YV3O6 (R3)

This crystal was modelled from Ga2O3 (R-3c) by replacing 25% of the Ga by In in an ordered pattern, then replacing In by Y, then replacing Ga by V.

Structure relaxed by PBE in a DFT program. Relaxed separately: the machine-learned potential PET-OMat-S and r2SCAN+D3(BJ).

Computing times, on virtual CPUs of a shared Intel Xeon (Granite Rapids) server
Method | k-points | One run
PBE | 7×7×7 | 2.8 min on 2 CPUs
r2SCAN+D3(BJ) | 7×7×7 | 98 s on 4 CPUs
PET-OMat-S | n/a | under 1 s on 1 CPU
One run is the wall time to compute the 10-atom cell from scratch, at fixed geometry with those k-points, plus any analysis of its bands, orbitals and charges, which differs between methods.

The density of states is a broadened average over interpolated bands, and can be 20% or more from the value at the Fermi level itself. PBE often misses the gap of magnetic compounds like this one. Bulk YV3O6 was computed with parallel spins. At its relaxed geometry under PBE, the lower of two antiparallel starts ends about 90 meV per magnetic atom higher, and no other order was tried.

Property | Method and value
Formation energy (eV/atom) | PBE gives −2.520, r2SCAN+D3(BJ) gives −2.916
Spin moment per atom (μB) | PBE gives 0.60, r2SCAN+D3(BJ) gives 0.60
Volume per atom (Å³) | PBE gives 11.04, PET-OMat-S gives 11.54, r2SCAN+D3(BJ) gives 10.73
Bulk modulus (GPa) | PET-OMat-S gives 173
Density of states at E_F (states/eV per atom) | PBE gives 0.63, r2SCAN+D3(BJ) gives 0.58

It has no band gap in PBE, and the states at the Fermi level are mainly V d.

At 0 K, PET-OMat-S finds no imaginary vibration in a supercell of 80 atoms.

The crystal is trigonal (R3). Its primitive cell in fractional coordinates:
a, b, c = 5.539, 5.539, 5.539 Å; α, β, γ = 56.46°, 56.46°, 56.46°
O 0.7613 0.4165 0.0503
O 0.4165 0.0503 0.7613
O 0.0503 0.7613 0.4165
O 0.3041 0.5051 0.9391
O 0.9391 0.3041 0.5051
O 0.5051 0.9391 0.3041
Y 0.87 0.87 0.87
V 0.6559 0.6559 0.6559
V 0.1471 0.1471 0.1471
V 0.3506 0.3506 0.3506